Relaxed structures: VRu

In VRu, one V atom in 16 was replaced by In or Pb. All runs used one cell of 32 atoms, in which the atoms and the lattice relaxed.

VRu (Pm-3m), relaxed in HSE03:
{"group": "Pm-3m", "cell": {"a": 2.972}, "sites": [["Ru", "1b", 0.5, 0.5, 0.5], ["V", "1a", 0, 0, 0]]}

In substituting for V in VRu (Pm-3m), 1 in 16, relaxed in r2SCAN:
{"group": "Fm-3m", "cell": {"a": 12.006}, "sites": [["In", "4a", 0, 0, 0], ["Ru", "32f", 0.1222, 0.1222, 0.3778], ["Ru", "32f", 0.1297, 0.1297, 0.1297], ["V", "4b", 0, 0, 0.5], ["V", "8c", 0.25, 0.25, 0.25], ["V", "24d", 0, 0.25, 0.25], ["V", "24e", 0, 0, 0.2485]]}

In substituting for V in VRu (Pm-3m), 1 in 16, relaxed in PBEsol:
{"group": "Fm-3m", "cell": {"a": 11.941}, "sites": [["In", "4a", 0, 0, 0], ["Ru", "32f", 0.1223, 0.1223, 0.3777], ["Ru", "32f", 0.1295, 0.1295, 0.1295], ["V", "4b", 0, 0, 0.5], ["V", "8c", 0.25, 0.25, 0.25], ["V", "24d", 0, 0.25, 0.25], ["V", "24e", 0, 0, 0.2487]]}

In substituting for V in VRu (Pm-3m), 1 in 16, relaxed in HSE06:
{"group": "Fm-3m", "cell": {"a": 11.96}, "sites": [["In", "4a", 0, 0, 0], ["Ru", "32f", 0.1213, 0.1213, 0.3787], ["Ru", "32f", 0.1317, 0.1317, 0.1317], ["V", "4b", 0, 0, 0.5], ["V", "8c", 0.25, 0.25, 0.25], ["V", "24d", 0, 0.25, 0.25], ["V", "24e", 0, 0, 0.2455]]}

Pb substituting for V in VRu (Pm-3m), 1 in 16, relaxed in r2SCAN:
{"group": "Fm-3m", "cell": {"a": 12.038}, "sites": [["Pb", "4a", 0, 0, 0], ["Ru", "32f", 0.1227, 0.1227, 0.3773], ["Ru", "32f", 0.1313, 0.1313, 0.1313], ["V", "4b", 0, 0, 0.5], ["V", "8c", 0.25, 0.25, 0.25], ["V", "24d", 0, 0.25, 0.25], ["V", "24e", 0, 0, 0.2513]]}

Pb substituting for V in VRu (Pm-3m), 1 in 16, relaxed in PBEsol:
{"group": "Fm-3m", "cell": {"a": 11.972}, "sites": [["Pb", "4a", 0, 0, 0], ["Ru", "32f", 0.1228, 0.1228, 0.3772], ["Ru", "32f", 0.1309, 0.1309, 0.1309], ["V", "4b", 0, 0, 0.5], ["V", "8c", 0.25, 0.25, 0.25], ["V", "24d", 0, 0.25, 0.25], ["V", "24e", 0, 0, 0.2515]]}

Pb substituting for V in VRu (Pm-3m), 1 in 16, relaxed in HSE03:
{"group": "Fm-3m", "cell": {"a": 11.992}, "sites": [["Pb", "4a", 0, 0, 0], ["Ru", "32f", 0.1216, 0.1216, 0.3784], ["Ru", "32f", 0.1326, 0.1326, 0.1326], ["V", "4b", 0, 0, 0.5], ["V", "8c", 0.25, 0.25, 0.25], ["V", "24d", 0, 0.25, 0.25], ["V", "24e", 0, 0, 0.2484]]}

Pb substituting for V in VRu (Pm-3m), 1 in 16, relaxed in HSE06:
{"group": "Fm-3m", "cell": {"a": 11.988}, "sites": [["Pb", "4a", 0, 0, 0], ["Ru", "32f", 0.121, 0.121, 0.379], ["Ru", "32f", 0.133, 0.133, 0.133], ["V", "4b", 0, 0, 0.5], ["V", "8c", 0.25, 0.25, 0.25], ["V", "24d", 0, 0.25, 0.25], ["V", "24e", 0, 0, 0.2472]]}
